Relaxed structures: Cd6HgTe7

One point defect at a time was put into Cd6HgTe7: Cd vacancy (site 5 of 6); Cd vacancy (site 6 of 6); Cd-on-Te antisite (site 2 of 7). The perfect cell has 42 atoms. Its lattice was held, and the atoms relaxed.

A neutral Cd vacancy (site 5 of 6) in Cd6HgTe7 (R3m), 42-atom cell, relaxed in r2SCAN:
41
Lattice="0 8.0365 0 -6.9598 -4.0182 0 0 -2.6788 26.4964" pbc="T T T"
Hg -6.959 -4.017 0.07
Hg -4.64 0.004 0.07
Hg -2.321 4.019 0.07
Te -4.64 -2.682 1.034
Te -6.955 1.344 1.036
Te -2.324 1.344 1.036
Cd -4.64 -2.76 3.932
Cd -6.888 1.381 3.933
Cd -2.391 1.381 3.933
Te -2.32 -1.339 4.774
Te 0 2.68 4.774
Te -4.64 2.681 4.992
Cd -6.958 -1.343 7.698
Cd -2.322 -1.343 7.698
Te -6.814 -4.106 8.386
Te -4.64 0.168 8.387
Te -2.466 3.93 8.386
Cd -4.64 -0.008 11.186
Cd -0.005 0.002 11.185
Cd -2.315 4.02 11.185
Te -4.64 -2.681 12.217
Te -2.321 1.338 12.217
Te 0.001 5.357 12.217
Cd -4.64 -2.675 15.051
Cd -2.315 1.336 15.051
Cd -0.005 5.355 15.051
Te -2.32 -1.34 16.047
Te -4.64 2.678 16.035
Te 0.001 2.679 16.047
Cd -6.958 -1.338 18.892
Cd -2.322 -1.338 18.892
Cd -4.64 2.677 18.881
Te -6.958 -4.019 19.867
Te -4.64 0.003 19.875
Te -2.322 4.018 19.867
Cd -6.958 -4.018 22.724
Cd -4.64 0.003 22.736
Cd -2.321 4.019 22.724
Te -4.64 -2.68 23.693
Te -2.316 1.342 23.693
Te -0.004 5.36 23.693

A neutral Cd vacancy (site 5 of 6) in Cd6HgTe7 (R3m), 42-atom cell, relaxed in PBEsol:
41
Lattice="0 7.9544 0 -6.8887 -3.9772 0 0 -2.6515 26.2195" pbc="T T T"
Hg -4.593 0.001 0.088
Hg -0.001 0.002 0.088
Hg -2.295 3.979 0.088
Te -4.593 -2.658 1.054
Te -6.882 1.332 1.055
Te -2.303 1.332 1.055
Cd -4.593 -2.748 3.92
Cd -6.802 1.377 3.921
Cd -2.383 1.377 3.921
Te -2.296 -1.324 4.736
Te 0 2.653 4.736
Te -4.593 2.654 5.042
Cd -6.887 -1.329 7.634
Cd -2.298 -1.329 7.634
Te -6.707 -4.086 8.26
Te -4.593 0.211 8.261
Te -2.478 3.869 8.26
Cd -4.593 -0.006 11.037
Cd -0.003 0 11.036
Cd -2.293 3.978 11.036
Te -4.593 -2.651 12.061
Te -2.295 1.324 12.061
Te -0.001 5.301 12.061
Cd -4.593 -2.648 14.871
Cd -2.292 1.322 14.871
Cd -0.004 5.299 14.871
Te -2.296 -1.327 15.863
Te -4.593 2.65 15.851
Te 0 2.651 15.863
Cd -6.888 -1.325 18.685
Cd -2.297 -1.325 18.685
Cd -4.593 2.65 18.674
Te -6.887 -3.978 19.658
Te -4.593 0.002 19.664
Te -2.298 3.977 19.658
Cd -6.888 -3.977 22.491
Cd -4.593 0.001 22.5
Cd -2.297 3.978 22.491
Te -4.593 -2.653 23.46
Te -2.293 1.328 23.46
Te -0.003 5.305 23.46

A neutral Cd vacancy (site 6 of 6) in Cd6HgTe7 (R3m), 42-atom cell, relaxed in r2SCAN:
41
Lattice="0 8.0365 0 -6.9598 -4.0182 0 0 -2.6788 26.4964" pbc="T T T"
Hg -6.852 -3.956 0.137
Hg -4.64 -0.12 0.136
Hg -2.428 4.081 0.137
Te -2.319 1.34 0.987
Te 0 5.359 0.987
Te -4.64 -2.677 1.289
Cd -6.959 1.337 3.924
Cd -2.321 1.337 3.924
Te -6.813 -1.427 4.594
Te -2.467 -1.427 4.594
Te -4.64 2.848 4.595
Cd -2.314 -1.337 7.396
Cd -4.64 2.671 7.397
Cd -0.006 2.681 7.396
Te -4.64 -0.002 8.427
Te 0 -0.001 8.427
Te -2.32 4.017 8.427
Cd -4.64 0.003 11.262
Cd -0.004 -0.003 11.262
Cd -2.316 4.015 11.262
Te -4.64 -2.68 12.248
Te -2.32 1.339 12.258
Te 0 5.357 12.258
Cd -4.64 -2.681 15.097
Cd -6.958 1.34 15.105
Cd -2.321 1.34 15.105
Te -6.958 -1.34 16.082
Te -2.321 -1.34 16.082
Te -4.64 2.68 16.089
Cd -6.959 -1.339 18.938
Cd -2.321 -1.339 18.938
Cd -4.64 2.681 18.948
Te -4.64 -0.001 19.914
Te -0.003 0.003 19.914
Te -2.317 4.021 19.914
Cd -4.64 0 22.783
Cd -0.002 0.002 22.784
Cd -2.318 4.021 22.784
Te -4.64 -2.685 23.737
Te -6.953 1.345 23.738
Te -2.326 1.345 23.738

A neutral Cd vacancy (site 6 of 6) in Cd6HgTe7 (R3m), 42-atom cell, relaxed in PBEsol:
41
Lattice="0 7.9544 0 -6.8887 -3.9772 0 0 -2.6515 26.2195" pbc="T T T"
Hg -6.773 -3.908 0.174
Hg -4.593 -0.13 0.172
Hg -2.412 4.046 0.174
Te -2.296 1.328 0.995
Te 0 5.306 0.995
Te -4.593 -2.648 1.377
Cd -6.887 1.324 3.897
Cd -2.298 1.324 3.897
Te -6.704 -1.434 4.5
Te -2.481 -1.434 4.5
Te -4.593 2.866 4.501
Cd -2.296 -1.328 7.282
Cd -4.593 2.649 7.283
Cd 0 2.649 7.282
Te -4.593 0.002 8.305
Te -0.004 -0.004 8.305
Te -2.292 3.973 8.305
Cd -4.593 0.003 11.118
Cd -0.005 -0.004 11.118
Cd -2.291 3.973 11.118
Te -4.593 -2.654 12.099
Te -6.888 1.325 12.113
Te -2.297 1.325 12.113
Cd -4.593 -2.656 14.925
Cd -6.886 1.327 14.938
Cd -2.299 1.327 14.938
Te -6.887 -1.327 15.911
Te -2.298 -1.327 15.911
Te -4.593 2.654 15.924
Cd -6.887 -1.326 18.742
Cd -2.298 -1.326 18.742
Cd -4.593 2.654 18.762
Te -4.593 -0.003 19.722
Te -0.006 0.003 19.722
Te -2.291 3.98 19.722
Cd -4.593 -0.005 22.567
Cd -0.006 0.004 22.568
Cd -2.29 3.982 22.568
Te -4.593 -2.663 23.525
Te -6.877 1.334 23.526
Te -2.308 1.334 23.526

A neutral Cd-on-Te antisite (site 2 of 7) in Cd6HgTe7 (R3m), 42-atom cell, spin-polarized, relaxed in r2SCAN:
42
Lattice="0 8.0365 0 -6.9598 -4.0182 0 0 -2.6788 26.4964" pbc="T T T"
Hg 0 7.896 0.179
Te -2.347 1.231 0.923
Te -4.613 5.249 0.923
Te 0 5.185 0.953
Cd -4.622 -2.724 3.766
Cd -2.338 1.294 3.766
Cd 0 5.288 3.794
Te -2.313 -1.38 4.726
Te -4.647 2.638 4.726
Te 0 2.612 4.718
Cd -2.318 -1.31 7.568
Cd -4.642 2.708 7.568
Cd 0 2.701 7.554
Te -4.644 0.029 8.512
Te 0 0.035 8.522
Te -2.316 4.047 8.512
Cd -4.646 0.095 11.35
Cd -2.313 4.114 11.35
Cd 0 0.124 11.36
Te -4.622 -2.577 12.314
Te -2.338 1.441 12.314
Te 0 5.482 12.291
Cd 0 5.605 15.122
Cd -4.599 -2.502 15.156
Cd -2.361 1.516 15.156
Te 0 2.887 15.936
Te -2.3 -1.139 16.181
Te -4.66 2.88 16.181
Cd 0 2.666 18.736
Cd -2.398 -1.191 19.051
Cd -4.562 2.827 19.051
Te -4.746 0.119 19.865
Cd 0 0.205 19.946
Te -2.214 4.137 19.865
Cd 0 -0.436 22.73
Cd -4.654 -0.209 22.696
Cd -2.306 3.809 22.696
Te -4.679 -2.924 23.555
Te -2.281 1.094 23.555
Te 0 5.036 23.787
Hg -4.646 -2.803 26.422
Hg -2.314 1.216 26.422

A neutral Cd-on-Te antisite (site 2 of 7) in Cd6HgTe7 (R3m), 42-atom cell, spin-polarized, relaxed in PBEsol:
42
Lattice="0 7.9544 0 -6.8887 -3.9772 0 0 -2.6515 26.2195" pbc="T T T"
Hg -4.568 0.014 0.026
Hg -2.321 3.992 0.026
Hg 0 7.925 0.034
Te -4.613 -2.639 0.939
Te -2.276 1.339 0.939
Te 0 5.277 0.94
Cd -4.593 -2.651 3.751
Cd -2.296 1.326 3.751
Cd 0 5.301 3.752
Te -2.296 -1.325 4.675
Te -4.593 2.652 4.675
Te 0 2.651 4.681
Cd -2.296 -1.325 7.485
Cd -4.593 2.652 7.485
Cd 0 2.651 7.489
Te -4.592 0.001 8.417
Te 0 0 8.42
Te -2.297 3.978 8.417
Cd -4.592 0.002 11.223
Cd 0 0 11.228
Cd -2.297 3.979 11.223
Te -4.591 -2.649 12.16
Te -2.298 1.329 12.16
Te 0 5.301 12.161
Cd -4.589 -2.648 14.964
Cd -2.299 1.329 14.964
Cd 0 5.306 14.965
Te -2.287 -1.316 15.915
Te 0 2.644 15.904
Te -4.602 2.661 15.915
Cd -2.291 -1.311 18.724
Cd 0 2.622 18.711
Cd -4.598 2.667 18.724
Te -4.602 0.005 19.638
Te -2.286 3.982 19.638
Cd 0 -0.002 19.759
Cd -4.593 -0.004 22.444
Cd -2.296 3.973 22.444
Cd 0 -0.012 22.636
Te -4.573 -2.644 23.402
Te -2.316 1.333 23.402
Te 0 5.27 23.41
